Ge2MnTe4 (R-3m)

The starting structure is a calculated one from the Alexandria database (agm006022282).

VASP relaxed the cell in r2SCAN+rVV10, with PBE PAW potentials (Mn_pv, Ge_d, Te), a 500 eV cutoff, Gaussian smearing of 0.1 eV. A copy was also relaxed with rev-vdW-DF2 (VASP).

Computing times, on virtual CPUs of a shared AMD EPYC server
Method | k-points | One run
r2SCAN+rVV10 (VASP) | 10×10×10 | not given
rev-vdW-DF2 (VASP) | 10×10×10 | not given
mBEEF (VASP) | 10×10×10 | not given
PBEsol+DMFT (w2dynamics) | 10×10×10 | 22 min on 8 CPUs
One run is the wall time to compute the 7-atom cell from scratch, at fixed geometry with those k-points, plus any analysis of its bands, orbitals and charges, which differs between methods. DMFT's k-points and times are for primitive cells, which can have fewer atoms, and one run covers its bands and all the iterations of its loop.

r2SCAN+rVV10 tends to overstate a metal's moments. The formation energy's elemental references include antiferromagnetic fcc Mn. The density of states is a broadened average over interpolated bands, and can be 20% or more from the value at the Fermi level itself. The spins were started parallel, and another order may lie lower. The k-mesh alone can make changes of about 3% in the density of states, so its trend here is hardly resolved.

Trigonal, R-3m (No. 166, hexagonal axes), with a = 3.997 Å, c = 41.350 Å
Mn 3a (0, 0, 0)
Ge 6c (0, 0, 0.2431)
Te 6c (0, 0, 0.1266), 6c (0, 0, 0.3703)

Formation energy (eV/atom): r2SCAN+rVV10 gives −0.210, rev-vdW-DF2 gives −0.119
Spin moment per atom (μB): r2SCAN+rVV10 gives 0.50, rev-vdW-DF2 gives 0.43
Volume per atom (Å³): r2SCAN+rVV10 gives 27.24, rev-vdW-DF2 gives 27.01
Density of states at E_F (states/eV per atom): r2SCAN+rVV10 gives 0.42, rev-vdW-DF2 gives 0.55

It has no band gap in r2SCAN+rVV10, and the states at the Fermi level are mainly Te p and Mn d. Dynamical mean-field theory (PBEsol+DMFT in w2dynamics; U = 6 eV and J = 0.76 eV on Mn d; a static U of 2 eV on Te p) describes the paramagnet at 600 K. Such results depend on U and J, and some true Mott insulators stay metals. The paramagnet is a bad metal, in which d electrons of Mn scatter too strongly to form quasiparticles, so it has no mass enhancement. It has unscreened d moments of up to 3.6 μB.